Tetragonal CdBi2 from first principles

CdBi2 was modelled from CdAs2 (I4122) by replacing As by Bi.

How was it computed?
GPAW relaxed the cell in PBEsol, with GPAW's PBE PAW data sets, plane waves to 550 eV, Gaussian smearing of 0.1 eV. A copy was also relaxed with the machine-learned potential PET-MAD-S 1.6.

Computing times, on virtual CPUs of a shared server
Method | k-points | One run
PBEsol (GPAW) | 9×9×9 | 3.2 min on 6 CPUs
r2SCAN (VASP) | 9×9×9 | not given
PET-MAD-S 1.6 | n/a | under 1 s on 1 CPU
One run is the wall time to compute the 6-atom cell from scratch, at fixed geometry with those k-points, plus any analysis of its bands, orbitals and charges, which differs between methods.

The density of states is a broadened average over interpolated bands, and can be 20% or more from the value at the Fermi level itself. The orbitals' densities at the program's own Fermi level add up to more than the PBEsol density of states. Two such values in three are over 10% too low, and some by half.

Where are the atoms?
The crystal is tetragonal (I4122). Its primitive cell in fractional coordinates:
a, b, c = 6.704, 6.704, 6.704 Å; α, β, γ = 98.7°, 98.7°, 134.23°
Bi 0.375 0.5971 0.7221
Bi 0.3471 0.125 0.7221
Bi 0.875 0.6529 0.2779
Bi 0.4029 0.625 0.2779
Cd 0.75 0.25 0.5
Cd 0 0 0

What does the calculation predict?
Method | Formation energy (eV/atom) | Volume per atom (Å³) | Bulk modulus (GPa) | Density of states at E_F (states/eV per atom)
PBEsol | 0.101 | 33.15 | n/a | 0.12
PET-MAD-S 1.6 | 0.047 | 35.20 | 27 | n/a

It has no band gap in PBEsol, and the states at the Fermi level are mainly Bi p.

What is known of its stability?
At 0 K, PET-MAD-S 1.6 finds no imaginary vibration in a supercell of 48 atoms. In PBEsol it is unstable against its elements.